Relaxed structures: CaSn2Br6

In CaSn2Br6, one Sn atom in 6 was replaced by Ga or Ag. All runs used one cell of 27 atoms, in which the atoms and the lattice relaxed.

CaSn2Br6 (C2/m), relaxed in rVV10 (our DFT code):
{"group": "C2/m", "cell": {"a": 14.679, "b": 4.311, "c": 9.678, "beta": 96.91}, "sites": [["Br", "4i", 0.0046, 0, 0.3], ["Br", "4i", 0.1371, 0.5, 0.0323], ["Br", "4i", 0.206, 0.5, 0.6657], ["Ca", "2a", 0, 0, 0], ["Sn", "4i", 0.1533, 0.5, 0.3406]]}

Ga substituting for Sn in CaSn2Br6 (C2/m), 1 in 6, relaxed in rVV10 (our DFT code):
27
Lattice="1.7796 0 -9.5409 7.2547 -6.4234 0.2301 -7.2547 -6.4234 -0.2301" pbc="T T T"
Ca 1.781 0 -9.54
Br 3.756 -6.423 -9.422
Br 3.747 -10.695 -9.263
Br 3.747 -2.151 -9.263
Br -5.776 -6.423 -6.877
Br 1.569 -8.488 -6.671
Br 1.569 -4.359 -6.671
Sn -3.658 -8.543 -6.482
Sn -3.658 -4.304 -6.482
Sn 3.709 -6.423 -6.38
Br -1.541 -6.423 -6.076
Br 5.756 -8.668 -5.992
Br 5.756 -4.179 -5.992
Br -3.86 -8.393 -3.425
Br 3.301 -6.423 -3.413
Br -3.86 -4.454 -3.425
Sn -1.859 -10.663 -3.231
Ga -1.838 -6.423 -3.194
Sn -1.859 -2.183 -3.231
Br 0.181 -8.468 -2.963
Br 0.181 -4.378 -2.963
Br 7.469 -6.423 -2.672
Br -2.023 -6.423 -0.357
Br -1.972 -10.698 -0.215
Br -1.972 -2.149 -0.215
Ca -0.009 -8.547 -0.039
Ca -0.009 -4.3 -0.039

Ga substituting for Sn in CaSn2Br6 (C2/m), 1 in 6, relaxed in r2SCAN+rVV10 (VASP):
27
Lattice="1.5597 0 -9.5295 6.9885 -6.4687 0.3474 -6.9885 -6.4687 -0.3474" pbc="T T T"
Ca 8.516 -6.469 -9.155
Br 3.517 -10.872 -8.855
Br 3.517 -2.065 -8.855
Br 1.569 -8.251 -6.847
Br 1.569 -4.687 -6.847
Sn 3.795 -6.469 -6.559
Br 7.898 -6.469 -6.375
Br -1.658 -10.243 -6.145
Br -1.996 -6.469 -6.124
Br -1.658 -2.695 -6.145
Sn 3.011 -10.82 -6.027
Sn 3.011 -2.117 -6.027
Br 3.124 -6.469 -3.882
Sn -1.879 -10.679 -3.245
Br -3.708 -8.365 -3.169
Br -3.708 -4.572 -3.169
Sn -1.879 -2.259 -3.245
Br 0.157 -8.665 -3.077
Ga -1.885 -6.469 -3.132
Br 0.157 -4.272 -3.077
Br 7.093 -6.469 -2.526
Br -1.781 -6.469 -0.472
Br 2.114 -6.469 -0.257
Br -1.812 -10.657 -0.231
Ca 0.216 -8.611 -0.166
Ca 0.216 -4.326 -0.166
Br -1.812 -2.28 -0.231

Ga substituting for Sn in CaSn2Br6 (C2/m), 1 in 6, relaxed in LDA (CP2K):
27
Lattice="1.6259 0 -9.2988 6.948 -6.3004 0.284 -6.948 -6.3004 -0.284" pbc="T T T"
Ca -5.316 -6.3 -9.58
Br 3.557 -10.51 -8.89
Br 3.557 -2.09 -8.89
Br -5.758 -6.3 -6.782
Br 1.526 -8.146 -6.534
Br 1.526 -4.455 -6.534
Sn 3.72 -6.3 -6.337
Sn 3.261 -10.535 -5.984
Br -1.462 -10.179 -6.033
Br -1.462 -2.422 -6.033
Sn 3.261 -2.066 -5.984
Br -1.649 -6.3 -5.944
Br 3.117 -6.3 -3.538
Br -3.735 -8.19 -3.257
Br -3.735 -4.411 -3.257
Sn -1.846 -10.438 -3.161
Sn -1.846 -2.162 -3.161
Ga -1.794 -6.3 -3.111
Br 0.141 -8.315 -2.939
Br 0.141 -4.286 -2.939
Br 7.106 -6.3 -2.561
Br -1.927 -6.3 -0.402
Br -1.888 -10.468 -0.196
Br -1.888 -2.133 -0.196
Ca 0.044 -8.38 -0.071
Br 1.974 -6.3 -0.051
Ca 0.044 -4.22 -0.071

Ag substituting for Sn in CaSn2Br6 (C2/m), 1 in 6, relaxed in rVV10 (our DFT code):
27
Lattice="1.7704 0 -9.5111 7.2099 -6.3797 0.2256 -7.2099 -6.3797 -0.2256" pbc="T T T"
Br 3.734 -6.38 -9.358
Br 3.743 -10.594 -9.232
Br 3.743 -2.165 -9.232
Br -5.762 -6.38 -6.859
Br 1.522 -8.433 -6.635
Br 1.522 -4.326 -6.635
Sn -3.613 -8.467 -6.431
Sn -3.613 -4.293 -6.431
Sn 3.603 -6.38 -6.344
Br -1.583 -6.38 -6.105
Br 5.736 -8.62 -5.972
Br 5.736 -4.139 -5.972
Br -3.827 -8.49 -3.457
Br -3.827 -4.269 -3.457
Br 3.22 -6.38 -3.358
Sn -1.819 -10.579 -3.227
Sn -1.819 -2.181 -3.227
Ag -1.772 -6.38 -3.106
Br 0.196 -8.547 -2.966
Br 0.196 -4.213 -2.966
Br 7.53 -6.38 -2.709
Br -1.983 -10.664 -0.251
Ca -7.149 -6.38 -0.252
Br -2.02 -6.38 -0.263
Br -1.983 -2.095 -0.251
Ca -0.05 -8.473 -0.057
Ca -0.05 -4.287 -0.057

Ag substituting for Sn in CaSn2Br6 (C2/m), 1 in 6, relaxed in r2SCAN+rVV10 (VASP):
27
Lattice="1.6657 0 -9.4205 7.0882 -6.4132 0.2802 -7.0882 -6.4132 -0.2802" pbc="T T T"
Br 3.578 -10.644 -8.849
Br 3.578 -2.182 -8.849
Br 1.541 -8.212 -6.614
Br 1.541 -4.614 -6.614
Sn 3.709 -6.413 -6.459
Br 8.133 -6.413 -6.438
Br -1.615 -10.208 -6.152
Br -1.615 -2.618 -6.152
Sn 3.156 -10.749 -5.952
Br -1.97 -6.413 -6.003
Sn 3.156 -2.077 -5.952
Br 3.309 -6.413 -3.53
Sn -1.716 -10.613 -3.291
Sn -1.716 -2.213 -3.291
Br -3.637 -8.672 -3.175
Br -3.637 -4.154 -3.175
Ag -1.696 -6.413 -3.128
Br 0.207 -8.615 -2.995
Br 0.207 -4.211 -2.995
Br 7.552 -6.413 -2.649
Br -1.897 -10.73 -0.38
Br -1.897 -2.097 -0.38
Ca -6.974 -6.413 -0.333
Br -1.96 -6.413 -0.334
Ca -0.029 -8.509 -0.088
Ca -0.029 -4.317 -0.088
Br 1.952 -6.413 -0.038

Ag substituting for Sn in CaSn2Br6 (C2/m), 1 in 6, relaxed in LDA (CP2K):
27
Lattice="1.6665 0 -9.2539 6.9549 -6.2559 0.2508 -6.9549 -6.2559 -0.2508" pbc="T T T"
Br 3.589 -10.379 -8.882
Br 3.589 -2.132 -8.882
Br -5.708 -6.256 -6.756
Br 1.458 -8.133 -6.471
Br 1.458 -4.378 -6.471
Sn 3.579 -6.256 -6.245
Sn 3.313 -10.463 -5.96
Br -1.446 -10.174 -6.034
Br -1.446 -2.337 -6.034
Sn 3.313 -2.049 -5.96
Br -1.662 -6.256 -5.88
Br 3.122 -6.256 -3.354
Br -3.67 -8.328 -3.255
Br -3.67 -4.184 -3.255
Sn -1.755 -10.371 -3.174
Sn -1.755 -2.141 -3.174
Ag -1.713 -6.256 -3.047
Br 0.191 -8.367 -2.921
Br 0.191 -4.145 -2.921
Br 7.295 -6.256 -2.637
Br -1.913 -10.461 -0.272
Ca -6.868 -6.256 -0.293
Br -1.972 -6.256 -0.312
Br -1.913 -2.05 -0.272
Ca -0.035 -8.308 -0.069
Ca -0.035 -4.204 -0.069
Br 1.93 -6.256 0.057
